Trigonal Mg2Sn5S5Se2 from first principles

Mg2Sn5S5Se2 was derived from Mg2Pb5S5Se2 (R3m; itself made from PbS by substitution) by replacing Pb by Sn.

How was it computed?
r2SCAN: meta-GGA DFT (our DFT code), gave the structure
PBEsol: plane-wave DFT (our DFT code), relaxed for itself
PET-OMAD-S: machine-learned potential, relaxed for itself

Computing times, on virtual CPUs of a shared AMD EPYC server
Method | k-points | One run
r2SCAN (our DFT code) | 8×8×8 | 3.4 min on 4 CPUs
r2SCAN (VASP) | 8×8×8 | not given
PBEsol (our DFT code) | 8×8×8 | 3.7 min on 2 CPUs
SCAN (VASP) | 8×8×8 | not given
HSE06 (our DFT code) | 8×8×8 | 3.4 min on 16 CPUs
PET-OMAD-S | n/a | under 1 s on 1 CPU
One run is the wall time to compute the 14-atom cell from scratch, at fixed geometry with those k-points, plus any analysis of its bands, orbitals and charges, which differs between methods.

A machine-learned potential finds that this structure, once disturbed, distorts and gains at least 7 meV per atom. The formation energy's elemental references include the S8 molecule. The density of states is a broadened average over interpolated bands, and can be 20% or more from the value at the Fermi level itself.

Where are the atoms?
The crystal is trigonal (R3m). Its primitive cell in POSCAR format:
Mg2Sn5S5Se2
1.0
-4.0224 0 0
2.0112 -3.4835 0
2.0112 1.1612 23.3948
Mg S Se Sn
2 5 2 5
Direct
0.003 0.0015 0.0045
0.4245 0.7123 0.1368
0.2969 0.6485 0.9454
0.8642 0.9321 0.7963
0.4331 0.2165 0.6496
0.5632 0.7816 0.3448
0.1306 0.0653 0.1959
0.9982 0.4991 0.4973
0.7138 0.3569 0.0706
0.5796 0.2898 0.8694
0.1485 0.5742 0.7227
0.7175 0.8587 0.5762
0.279 0.1395 0.4185
0.8479 0.424 0.2719

What does the calculation predict?
Property | Method and value
Formation energy (eV/atom) | r2SCAN gives −0.704, PBEsol gives −0.692, PET-OMAD-S gives −0.695
Volume per atom (Å³) | r2SCAN gives 23.41, PBEsol gives 22.75, PET-OMAD-S gives 22.61
Bulk modulus (GPa) | PET-OMAD-S gives 60
Density of states within 0.4 eV of E_F (states/eV per atom) | r2SCAN gives 0.05, PBEsol gives 0.08

It has no band gap in r2SCAN. It has none in HSE06 either.

What is known of its stability?
At 0 K, PET-OMAD-S finds no imaginary vibration in a supercell of 56 atoms.